Relaxed structures: Fe3Al

The amount of Ga in Fe3Al was varied, by putting it in place of one Fe atom (next to 8 Fe) in cells of 32, 16 and 8 atoms. In each cell the atoms and the lattice relaxed.

Fe3Al (Fm-3m), spin-polarized, relaxed in optB86b-vdW (VASP):
{"group": "Fm-3m", "cell": {"a": 5.696}, "sites": [["Al", "4b", 0, 0, 0.5], ["Fe", "4a", 0, 0, 0], ["Fe", "8c", 0.25, 0.25, 0.25]]}

Fe3Al (Fm-3m), spin-polarized, relaxed in LAK (VASP):
{"group": "Fm-3m", "cell": {"a": 5.908}, "sites": [["Al", "4b", 0, 0, 0.5], ["Fe", "4a", 0, 0, 0], ["Fe", "8c", 0.25, 0.25, 0.25]]}

Ga substituting for Fe (next to 8 Fe) in Fe3Al (Fm-3m), 4.17% Ga, spin-polarized, relaxed in r2SCAN (our DFT code):
{"group": "Fm-3m", "cell": {"a": 11.59}, "sites": [["Al", "8c", 0.25, 0.25, 0.25], ["Al", "24e", 0, 0, 0.2547], ["Fe", "4b", 0, 0, 0.5], ["Fe", "24d", 0, 0.25, 0.25], ["Fe", "32f", 0.124, 0.124, 0.124], ["Fe", "32f", 0.1256, 0.1256, 0.3744], ["Ga", "4a", 0, 0, 0]]}

Ga substituting for Fe (next to 8 Fe) in Fe3Al (Fm-3m), 4.17% Ga, spin-polarized, relaxed in PBEsol (our DFT code):
{"group": "Fm-3m", "cell": {"a": 11.342}, "sites": [["Al", "8c", 0.25, 0.25, 0.25], ["Al", "24e", 0, 0, 0.2539], ["Fe", "4b", 0, 0, 0.5], ["Fe", "24d", 0, 0.25, 0.25], ["Fe", "32f", 0.1245, 0.1245, 0.1245], ["Fe", "32f", 0.1256, 0.1256, 0.3744], ["Ga", "4a", 0, 0, 0]]}

Ga substituting for Fe (next to 8 Fe) in Fe3Al (Fm-3m), 8.33% Ga, spin-polarized, relaxed in r2SCAN (our DFT code):
{"group": "Pm-3m", "cell": {"a": 5.81}, "sites": [["Al", "1b", 0.5, 0.5, 0.5], ["Al", "3d", 0, 0, 0.5], ["Fe", "3c", 0, 0.5, 0.5], ["Fe", "8g", 0.2496, 0.2496, 0.2496], ["Ga", "1a", 0, 0, 0]]}

Ga substituting for Fe (next to 8 Fe) in Fe3Al (Fm-3m), 8.33% Ga, spin-polarized, relaxed in PBEsol (our DFT code):
{"group": "Pm-3m", "cell": {"a": 5.678}, "sites": [["Al", "1b", 0.5, 0.5, 0.5], ["Al", "3d", 0, 0, 0.5], ["Fe", "3c", 0, 0.5, 0.5], ["Fe", "8g", 0.2505, 0.2505, 0.2505], ["Ga", "1a", 0, 0, 0]]}

Ga substituting for Fe (next to 8 Fe) in Fe3Al (Fm-3m), 16.7% Ga, spin-polarized, relaxed in r2SCAN (our DFT code) (doubtful: the cells may differ in a second way, such as a distortion that only some of them made, so their differences needn't come from the stated change):
8
Lattice="3.0631 0 3.0631 3.0631 0 -3.0631 0 5.3645 0" pbc="T T T"
Fe 1.532 1.35 -1.532
Fe 1.532 4.015 -1.532
Ga 0 0 0
Al 3.063 0 0
Al 0 2.682 0
Fe 3.063 2.682 0
Fe 1.532 1.35 1.532
Fe 1.532 4.015 1.532

Ga substituting for Fe (next to 8 Fe) in Fe3Al (Fm-3m), 16.7% Ga, spin-polarized, relaxed in PBEsol (our DFT code):
8
Lattice="2.8131 0 2.8131 2.8131 0 -2.8131 0 5.6385 0" pbc="T T T"
Fe 1.407 1.453 -1.407
Fe 1.407 4.185 -1.407
Ga 0 0 0
Al 2.813 0 0
Al 0 2.819 0
Fe 2.813 2.819 0
Fe 1.407 1.453 1.407
Fe 1.407 4.185 1.407

Ga substituting for Fe (next to 8 Fe) in Fe3Al (Fm-3m), 16.7% Ga, spin-polarized, relaxed in optB86b-vdW (VASP):
8
Lattice="2.8282 0 2.8282 2.8282 0 -2.8282 0 5.673 0" pbc="T T T"
Fe 1.414 1.461 -1.414
Fe 1.414 4.212 -1.414
Ga 0 0 0
Al 2.828 0 0
Al 0 2.837 0
Fe 2.828 2.837 0
Fe 1.414 1.461 1.414
Fe 1.414 4.212 1.414

Ga substituting for Fe (next to 8 Fe) in Fe3Al (Fm-3m), 16.7% Ga, spin-polarized, relaxed in LAK (VASP) (doubtful: the cells may differ in a second way, such as a distortion that only some of them made, so their differences needn't come from the stated change):
8
Lattice="3.1117 0 3.1117 3.1117 0 -3.1117 0 5.4785 0" pbc="T T T"
Fe 1.556 1.38 -1.556
Fe 1.556 4.098 -1.556
Ga 0 0 0
Al 3.112 0 0
Al 0 2.739 0
Fe 3.112 2.739 0
Fe 1.556 1.38 1.556
Fe 1.556 4.098 1.556
